Relaxed structures: Co3Ni2Cu2

The amount of Al in Co3Ni2Cu2 was varied, by putting it in place of one Co atom (next to 9 Co and 3 Ni) in cells of 28 and 14 atoms. In each cell the atoms and the lattice relaxed.

Al substituting for Co (next to 9 Co and 3 Ni) in Co3Ni2Cu2 (R3m), 8.33% Al, spin-polarized, relaxed in r2SCAN:
{"group": "R3m", "cell": {"a": 4.958, "c": 43.273}, "sites": [["Al", "3a", 0, 0, 0.1448], ["Co", "3a", 0, 0, 0.2837], ["Co", "3a", 0, 0, 0.4309], ["Co", "9b", 0.0029, 0.5015, 0.4297], ["Co", "9b", 0.1668, 0.3335, 0.4769], ["Co", "9b", 0.1668, 0.3336, 0.6172], ["Cu", "3a", 0, 0, 0.7146], ["Cu", "3a", 0, 0, 0.9995], ["Cu", "9b", 0.0002, 0.5001, 0.9993], ["Cu", "9b", 0.167, 0.3339, 0.0481], ["Ni", "3a", 0, 0, 0.5712], ["Ni", "3a", 0, 0, 0.8568], ["Ni", "9b", 0.0008, 0.5004, 0.5708], ["Ni", "9b", 0.1682, 0.3364, 0.1908]]}

Al substituting for Co (next to 9 Co and 3 Ni) in Co3Ni2Cu2 (R3m), 8.33% Al, spin-polarized, relaxed in PBEsol:
{"group": "R3m", "cell": {"a": 4.934, "c": 42.676}, "sites": [["Al", "3a", 0, 0, 0.1442], ["Co", "3a", 0, 0, 0.2838], ["Co", "3a", 0, 0, 0.4314], ["Co", "9b", 0.0043, 0.5022, 0.43], ["Co", "9b", 0.167, 0.3339, 0.6172], ["Co", "9b", 0.1677, 0.3353, 0.4763], ["Cu", "3a", 0, 0, 0.7146], ["Cu", "3a", 0, 0, 0.9994], ["Cu", "9b", 0.0001, 0.5001, 0.9991], ["Cu", "9b", 0.167, 0.3341, 0.0483], ["Ni", "3a", 0, 0, 0.5715], ["Ni", "3a", 0, 0, 0.8567], ["Ni", "9b", 0.0003, 0.5001, 0.5711], ["Ni", "9b", 0.1684, 0.3367, 0.1907]]}

Al substituting for Co (next to 9 Co and 3 Ni) in Co3Ni2Cu2 (R3m), 16.7% Al, spin-polarized, relaxed in r2SCAN:
14
Lattice="-1.2537 2.1714 0 1.2537 2.1714 0 -1.2537 0.7238 -28.5532" pbc="T T T"
Cu -1.254 3.619 -26.495
Co -1.254 2.171 -24.416
Al 0 2.895 -22.377
Ni -1.254 3.619 -20.407
Ni -1.254 2.171 -18.375
Co 0 2.895 -16.383
Cu -1.254 3.619 -14.282
Cu -1.254 2.171 -12.196
Co 0 2.895 -10.098
Co 0 1.448 -8.148
Ni -1.254 2.171 -6.136
Ni 0 2.895 -4.125
Co 0 1.448 -2.129
Cu -1.254 2.171 -0.03

Al substituting for Co (next to 9 Co and 3 Ni) in Co3Ni2Cu2 (R3m), 16.7% Al, spin-polarized, relaxed in PBEsol:
14
Lattice="-1.2478 2.1612 0 1.2478 2.1612 0 -1.2478 0.7204 -28.1382" pbc="T T T"
Cu -1.248 3.602 -26.083
Co -1.248 2.161 -24.034
Al 0 2.882 -22.106
Ni -1.248 3.602 -20.139
Ni -1.248 2.161 -18.113
Co 0 2.882 -16.165
Cu -1.248 3.602 -14.102
Cu -1.248 2.161 -12.023
Co 0 2.882 -9.949
Co 0 1.441 -8.026
Ni -1.248 2.161 -6.034
Ni 0 2.882 -4.027
Co 0 1.441 -2.08
Cu -1.248 2.161 -0.017
